V2Rh4O9 (Pbam)

The starting structure is that of Bi2Al4O9 (Pbam), with Bi replaced by V, and Al replaced by Rh.

Method
VASP relaxed the atoms and the lattice in PBE+U, with PBE PAW potentials (O, V_pv, Rh_pv), a 520 eV cutoff, Gaussian smearing of 0.05 eV, U = 3.25 eV on V d and 4×3×4 k-points along the computed cell's own vectors. r2SCAN was run once at that geometry, with no U, from the same starting spins. The spins are collinear and spin–orbit coupling is left out, so no moment has an orbital part. An atom's moment is the part within a sphere round it, so the atoms' moments needn't add up to the cell's. In a test, such moments on V to Ni lay typically 0.2 to 0.4 μB from measured ordered moments. In a test, a search of spin orders like the one below ended with antiparallel spins for three in four known antiferromagnets, and with parallel ones for seven in eight ferromagnets.

Computing times, on virtual CPUs of a shared server
Method | k-points | Work | Runs | Total CPU time
PBE+U (VASP) | 4×3×4 | 1 cell of 30 atoms, relaxed | 6 | 11 h
r2SCAN (VASP) | 4×3×4 | 1 cell of 30 atoms, fixed geometry | 1 | 2.8 h
A total includes any relaxation, mostly from another method's geometry, and further runs for band edges, spin states, other properties or references, whose cells and meshes can differ.

A machine-learned potential finds that the relaxed structure, once disturbed, distorts and gains about 29 meV per atom or more. The atoms moved far, or the cell changed much in shape, as it relaxed. So its bonds may not be those of the starting structure. In a metal, r2SCAN tends to overstate moments. The PBE+U formation energy is against the pure elements, each relaxed by the same method but with no U on V. It includes the fitted corrections of Wang et al. (2021) that the Materials Project uses: −0.687 eV for each O and −1.700 eV for each V. In a test on known compounds, such values lay typically 0.05 eV per atom from measured enthalpies, and over 0.18 in one case of ten. It doesn't show whether the crystal is stable against other compounds.

Structure
The crystal is orthorhombic (Pbam). Its 30-atom cell in fractional coordinates:
a, b, c = 6.463, 8.334, 6.647 Å; α, β, γ = 90°, 90°, 90°
O 0.3001 0.9746 0
O 0.6999 0.0254 0
O 0.8001 0.5254 0
O 0.1999 0.4746 0
O 0.3546 0.8976 0.5
O 0.6454 0.1024 0.5
O 0.8546 0.6024 0.5
O 0.1454 0.3976 0.5
O 0.9492 0.2553 0.1972
O 0.0508 0.7447 0.1972
O 0.4492 0.2447 0.8028
O 0.5508 0.7553 0.8028
O 0 0 0.5
O 0.5 0.5 0.5
O 0.4492 0.2447 0.1972
O 0.5508 0.7553 0.1972
O 0.9492 0.2553 0.8028
O 0.0508 0.7447 0.8028
V 0.2931 0.7334 0
V 0.7069 0.2666 0
V 0.7931 0.7666 0
V 0.2069 0.2334 0
Rh 0.069 0.7808 0.5
Rh 0.931 0.2192 0.5
Rh 0.569 0.7192 0.5
Rh 0.431 0.2808 0.5
Rh 0 0.5 0.2403
Rh 0.5 0 0.7597
Rh 0 0.5 0.7597
Rh 0.5 0 0.2403

Spin moments in μB, in the same order of atoms:
PBE+U: −0.03 −0.03 −0.03 −0.03 0.04 0.04 0.04 0.04 −0.01 −0.01 −0.01 −0.01 0.49 0.49 −0.01 −0.01 −0.01 −0.01 1.91 1.91 1.91 1.91 0.63 0.63 0.63 0.63 0.04 0.04 0.04 0.04
r2SCAN: −0.06 −0.06 −0.06 −0.06 0.06 0.06 0.06 0.06 −0.02 −0.02 −0.02 −0.02 0.57 0.57 −0.02 −0.02 −0.02 −0.02 2.02 2.02 2.02 2.02 0.80 0.80 0.80 0.80 0.16 0.16 0.16 0.16

Results
Property | Method and value
Net spin moment of the 30-atom cell | PBE+U gives 12.00 μB, r2SCAN gives 13.91 μB
Formation energy | PBE+U gives −1.345 eV/atom
Volume | PBE+U gives 11.93 Å³ per atom

In PBE+U the state given has parallel spins, and no gap or one of under 0.1 eV. Its spins started with sizes of 3 μB on V and 1 μB on Rh. The crystal was first relaxed from a start with parallel spins, and two other patterns of signs were then tried at that geometry. The first state is the one given. The nearest other had antiparallel spins that cancel, and lay 34 meV per atom of Rh or V above it. An order that wasn't tried may lie lower. The relaxation kept the symmetry of the atoms and their starting spins. Any distortions of under 0.02 Å were then averaged out. r2SCAN reached another spin state than PBE+U did.